Relaxed structures: AgCuIn

In AgCuIn, every Ag atom was replaced by Pd or Au. Each began in the structure of AgCuIn, and the atoms and the lattice relaxed within its symmetry.

PdCuIn (P-6m2), unstable to distortion according to a learned potential, relaxed in PBEsol (VASP):
{"group": "P-6m2", "cell": {"a": 4.455, "c": 10.872}, "sites": [["Cu", "2g", 0, 0, 0.3807], ["Cu", "2i", "2/3", "1/3", 0.2505], ["In", "1e", "2/3", "1/3", 0], ["In", "1f", "2/3", "1/3", 0.5], ["In", "2h", "1/3", "2/3", 0.25], ["Pd", "1c", "1/3", "2/3", 0], ["Pd", "1d", "1/3", "2/3", 0.5], ["Pd", "2g", 0, 0, 0.1367]]}

AuCuIn (P-6m2), unstable to distortion according to a learned potential, relaxed in PBEsol (VASP):
{"group": "P-6m2", "cell": {"a": 4.587, "c": 11.097}, "sites": [["Au", "1c", "1/3", "2/3", 0], ["Au", "1d", "1/3", "2/3", 0.5], ["Au", "2g", 0, 0, 0.1462], ["Cu", "2g", 0, 0, 0.3844], ["Cu", "2i", "2/3", "1/3", 0.251], ["In", "1e", "2/3", "1/3", 0], ["In", "1f", "2/3", "1/3", 0.5], ["In", "2h", "1/3", "2/3", 0.2547]]}

PdCuIn (P-6m2), held on the lattice of AgCuIn, relaxed in r2SCAN (VASP):
{"group": "P-6m2", "cell": {"a": 4.609, "c": 11.152}, "sites": [["Cu", "2g", 0, 0, 0.3823], ["Cu", "2i", "2/3", "1/3", 0.2494], ["In", "1e", "2/3", "1/3", 0], ["In", "1f", "2/3", "1/3", 0.5], ["In", "2h", "1/3", "2/3", 0.249], ["Pd", "1c", "1/3", "2/3", 0], ["Pd", "1d", "1/3", "2/3", 0.5], ["Pd", "2g", 0, 0, 0.1399]]}

PdCuIn (P-6m2), held on the lattice of AgCuIn, relaxed in PBEsol (VASP):
{"group": "P-6m2", "cell": {"a": 4.572, "c": 11.046}, "sites": [["Cu", "2g", 0, 0, 0.3815], ["Cu", "2i", "2/3", "1/3", 0.2491], ["In", "1e", "2/3", "1/3", 0], ["In", "1f", "2/3", "1/3", 0.5], ["In", "2h", "1/3", "2/3", 0.249], ["Pd", "1c", "1/3", "2/3", 0], ["Pd", "1d", "1/3", "2/3", 0.5], ["Pd", "2g", 0, 0, 0.1378]]}
